Eu2NdPd2 (R-3)

The starting structure is that of Nd3Pt2 (R-3), with the Nd on one of its sites replaced by Eu, and Pt replaced by Pd.

Method
VASP relaxed the atoms and the lattice in PBE+U, with PBE PAW potentials (Pd, Nd_3, Eu), a 520 eV cutoff, Gaussian smearing of 0.1 eV, U = 6 eV on Eu f and 4×4×4 k-points along the computed cell's own vectors. The spins are collinear and spin–orbit coupling is left out, so no moment has an orbital part. An atom's moment is the part within a sphere round it, so the atoms' moments needn't add up to the cell's. In a test, a search of spin orders like the one below ended with antiparallel spins for three in four known antiferromagnets, and with parallel ones for seven in eight ferromagnets.

Computing times, on virtual CPUs of a shared Intel Xeon server
Method | k-points | Work | Runs | Total CPU time
PBE+U (VASP) | 4×4×4 | 1 cell of 15 atoms, relaxed | 5 | 33 h
A total includes any relaxation, mostly from another method's geometry, and further runs for band edges, spin states, other properties or references, whose cells and meshes can differ.

The 4f electrons of Nd are frozen in the core, as in Nd³⁺, so no computed moment includes theirs. By Hund's rules the free ion has 3.27 μB, from spin and orbit together, and a crystal's field can lower that. The PBE+U formation energy is against the pure elements, each relaxed by the same method, and has no fitted corrections. In a test on known compounds, such values lay typically 0.05 eV per atom from measured enthalpies, and over 0.18 in one case of ten. It doesn't show whether the crystal is stable against other compounds.

Structure
The crystal is trigonal, R-3 (No. 148, hexagonal axes), with a = 9.172 Å, c = 17.918 Å. These and the sites are of the conventional cell, and the computed one has 15 atoms.

Element | Site | Position | Spin moment in PBE+U, without the 4f electrons of Nd (μB)
Pd | 18f | 0.3037, 0.2385, 0.1005 | −0.03
Nd | 3a | 0, 0, 0 | −0.02
Nd | 6c | 0, 0, 0.1986 | 0.03
Eu | 18f | 0.0905, 0.4112, 0.0724 | 6.77

Results
Property | Method and value
Net spin moment of the 15-atom cell, without the 4f electrons of Nd | PBE+U gives 43.56 μB
Formation energy | PBE+U gives −0.606 eV/atom
Volume | PBE+U gives 29.01 Å³ per atom

In PBE+U the state given has parallel spins, and no gap or one of under 0.1 eV. Its spins started with sizes of 7 μB on Eu. The crystal was first relaxed from a start with parallel spins, and two other patterns of signs were then tried at that geometry. The first state is the one given. The nearest other had antiparallel spins that don't cancel, with a net moment of 29.09 μB for this cell, and lay 6 meV per atom of Eu above it. So small a difference leaves the true order open. The relaxation kept the symmetry of the atoms and their starting spins. Any distortions of under 0.02 Å were then averaged out.